Relaxed structures: ScInAl2N4

Hydrostatic pressure was applied to ScInAl2N4. The atoms and the lattice relaxed at each pressure.

ScInAl2N4 (P2/m), relaxed in r2SCAN (VASP):
{"group": "P2/m", "cell": {"a": 5.258, "b": 3.062, "c": 5.333, "beta": 109.18}, "sites": [["Al", "1b", 0, 0.5, 0], ["Al", "1d", 0.5, 0, 0], ["In", "1c", 0, 0, 0.5], ["N", "2m", 0.2467, 0, 0.2261], ["N", "2n", 0.262, 0.5, 0.783], ["Sc", "1h", 0.5, 0.5, 0.5]]}

ScInAl2N4 (P2/m), relaxed in WC (GPAW):
{"group": "P2/m", "cell": {"a": 5.249, "b": 3.059, "c": 5.324, "beta": 109.22}, "sites": [["Al", "1b", 0, 0.5, 0], ["Al", "1d", 0.5, 0, 0], ["In", "1c", 0, 0, 0.5], ["N", "2m", 0.2482, 0, 0.2281], ["N", "2n", 0.2621, 0.5, 0.7821], ["Sc", "1h", 0.5, 0.5, 0.5]]}

ScInAl2N4 (P2/m), relaxed in MS2 (VASP):
{"group": "P2/m", "cell": {"a": 5.251, "b": 3.059, "c": 5.326, "beta": 109.21}, "sites": [["Al", "1b", 0, 0.5, 0], ["Al", "1d", 0.5, 0, 0], ["In", "1c", 0, 0, 0.5], ["N", "2m", 0.2463, 0, 0.2255], ["N", "2n", 0.2626, 0.5, 0.7843], ["Sc", "1h", 0.5, 0.5, 0.5]]}

ScInAl2N4 (P2/m), at 2 GPa, relaxed in r2SCAN (VASP):
{"group": "P2/m", "cell": {"a": 5.243, "b": 3.053, "c": 5.319, "beta": 109.19}, "sites": [["Al", "1b", 0, 0.5, 0], ["Al", "1d", 0.5, 0, 0], ["In", "1c", 0, 0, 0.5], ["N", "2m", 0.2466, 0, 0.2259], ["N", "2n", 0.2621, 0.5, 0.783], ["Sc", "1h", 0.5, 0.5, 0.5]]}

ScInAl2N4 (P2/m), at 2 GPa, relaxed in PBEsol (VASP):
{"group": "P2/m", "cell": {"a": 5.231, "b": 3.049, "c": 5.31, "beta": 109.22}, "sites": [["Al", "1b", 0, 0.5, 0], ["Al", "1d", 0.5, 0, 0], ["In", "1c", 0, 0, 0.5], ["N", "2m", 0.2477, 0, 0.227], ["N", "2n", 0.2624, 0.5, 0.783], ["Sc", "1h", 0.5, 0.5, 0.5]]}

ScInAl2N4 (P2/m), at 2 GPa, relaxed in WC (GPAW):
{"group": "P2/m", "cell": {"a": 5.233, "b": 3.05, "c": 5.309, "beta": 109.23}, "sites": [["Al", "1b", 0, 0.5, 0], ["Al", "1d", 0.5, 0, 0], ["In", "1c", 0, 0, 0.5], ["N", "2m", 0.2481, 0, 0.2279], ["N", "2n", 0.2622, 0.5, 0.7821], ["Sc", "1h", 0.5, 0.5, 0.5]]}

ScInAl2N4 (P2/m), at 2 GPa, relaxed in MS2 (VASP):
{"group": "P2/m", "cell": {"a": 5.236, "b": 3.049, "c": 5.311, "beta": 109.22}, "sites": [["Al", "1b", 0, 0.5, 0], ["Al", "1d", 0.5, 0, 0], ["In", "1c", 0, 0, 0.5], ["N", "2m", 0.2462, 0, 0.2253], ["N", "2n", 0.2627, 0.5, 0.7844], ["Sc", "1h", 0.5, 0.5, 0.5]]}

ScInAl2N4 (P2/m), at 4 GPa, relaxed in r2SCAN (VASP):
{"group": "P2/m", "cell": {"a": 5.228, "b": 3.044, "c": 5.305, "beta": 109.19}, "sites": [["Al", "1b", 0, 0.5, 0], ["Al", "1d", 0.5, 0, 0], ["In", "1c", 0, 0, 0.5], ["N", "2m", 0.2465, 0, 0.2257], ["N", "2n", 0.2622, 0.5, 0.7831], ["Sc", "1h", 0.5, 0.5, 0.5]]}

ScInAl2N4 (P2/m), at 4 GPa, relaxed in PBEsol (VASP):
{"group": "P2/m", "cell": {"a": 5.216, "b": 3.04, "c": 5.296, "beta": 109.23}, "sites": [["Al", "1b", 0, 0.5, 0], ["Al", "1d", 0.5, 0, 0], ["In", "1c", 0, 0, 0.5], ["N", "2m", 0.2477, 0, 0.2268], ["N", "2n", 0.2625, 0.5, 0.783], ["Sc", "1h", 0.5, 0.5, 0.5]]}

ScInAl2N4 (P2/m), at 4 GPa, relaxed in WC (GPAW):
{"group": "P2/m", "cell": {"a": 5.218, "b": 3.041, "c": 5.295, "beta": 109.23}, "sites": [["Al", "1b", 0, 0.5, 0], ["Al", "1d", 0.5, 0, 0], ["In", "1c", 0, 0, 0.5], ["N", "2m", 0.248, 0, 0.2277], ["N", "2n", 0.2622, 0.5, 0.7821], ["Sc", "1h", 0.5, 0.5, 0.5]]}

ScInAl2N4 (P2/m), at 4 GPa, relaxed in MS2 (VASP):
{"group": "P2/m", "cell": {"a": 5.222, "b": 3.04, "c": 5.298, "beta": 109.23}, "sites": [["Al", "1b", 0, 0.5, 0], ["Al", "1d", 0.5, 0, 0], ["In", "1c", 0, 0, 0.5], ["N", "2m", 0.2461, 0, 0.2251], ["N", "2n", 0.2628, 0.5, 0.7844], ["Sc", "1h", 0.5, 0.5, 0.5]]}

ScInAl2N4 (P2/m), at 6 GPa, relaxed in r2SCAN (VASP):
{"group": "P2/m", "cell": {"a": 5.214, "b": 3.036, "c": 5.292, "beta": 109.2}, "sites": [["Al", "1b", 0, 0.5, 0], ["Al", "1d", 0.5, 0, 0], ["In", "1c", 0, 0, 0.5], ["N", "2m", 0.2465, 0, 0.2255], ["N", "2n", 0.2623, 0.5, 0.7831], ["Sc", "1h", 0.5, 0.5, 0.5]]}

ScInAl2N4 (P2/m), at 6 GPa, relaxed in PBEsol (VASP):
{"group": "P2/m", "cell": {"a": 5.202, "b": 3.031, "c": 5.282, "beta": 109.23}, "sites": [["Al", "1b", 0, 0.5, 0], ["Al", "1d", 0.5, 0, 0], ["In", "1c", 0, 0, 0.5], ["N", "2m", 0.2476, 0, 0.2266], ["N", "2n", 0.2625, 0.5, 0.7831], ["Sc", "1h", 0.5, 0.5, 0.5]]}

ScInAl2N4 (P2/m), at 6 GPa, relaxed in WC (GPAW):
{"group": "P2/m", "cell": {"a": 5.204, "b": 3.033, "c": 5.282, "beta": 109.24}, "sites": [["Al", "1b", 0, 0.5, 0], ["Al", "1d", 0.5, 0, 0], ["In", "1c", 0, 0, 0.5], ["N", "2m", 0.248, 0, 0.2275], ["N", "2n", 0.2623, 0.5, 0.7822], ["Sc", "1h", 0.5, 0.5, 0.5]]}

ScInAl2N4 (P2/m), at 6 GPa, relaxed in MS2 (VASP):
{"group": "P2/m", "cell": {"a": 5.208, "b": 3.032, "c": 5.285, "beta": 109.23}, "sites": [["Al", "1b", 0, 0.5, 0], ["Al", "1d", 0.5, 0, 0], ["In", "1c", 0, 0, 0.5], ["N", "2m", 0.2461, 0, 0.2249], ["N", "2n", 0.2629, 0.5, 0.7844], ["Sc", "1h", 0.5, 0.5, 0.5]]}
